Relaxed structures: InSe

In InSe at 1.5 GPa, every Se atom was replaced by S or Te. Each began in the structure of InSe, and the atoms and the lattice relaxed at 1.5 GPa within its symmetry.

InSe (C2/m), at 1.5 GPa, relaxed in vdW-DF-cx (SIESTA):
{"group": "C2/m", "cell": {"a": 12.006, "b": 4.143, "c": 4.284, "beta": 110.48}, "sites": [["In", "4i", 0.1173, 0, 0.2223], ["Se", "4i", 0.1481, 0.5, 0.6726]]}

InS (C2/m), at 1.5 GPa, relaxed in PBE+D3(BJ) (VASP):
{"group": "C2/m", "cell": {"a": 11.794, "b": 3.939, "c": 3.939, "beta": 109.49}, "sites": [["In", "4i", 0.1242, 0, 0.1254], ["S", "4i", 0.1486, 0.5, 0.6488]]}

InTe (C2/m), at 1.5 GPa, relaxed in PBE+D3(BJ) (VASP):
{"group": "C2/m", "cell": {"a": 12.739, "b": 4.372, "c": 4.371, "beta": 110.07}, "sites": [["In", "4i", 0.1203, 0, 0.121], ["Te", "4i", 0.1372, 0.5, 0.6374]]}

InTe (C2/m), at 1.5 GPa, relaxed in vdW-DF-cx (SIESTA):
{"group": "C2/m", "cell": {"a": 12.838, "b": 4.395, "c": 4.395, "beta": 110.02}, "sites": [["In", "4i", 0.1197, 0, 0.1212], ["Te", "4i", 0.138, 0.5, 0.6385]]}
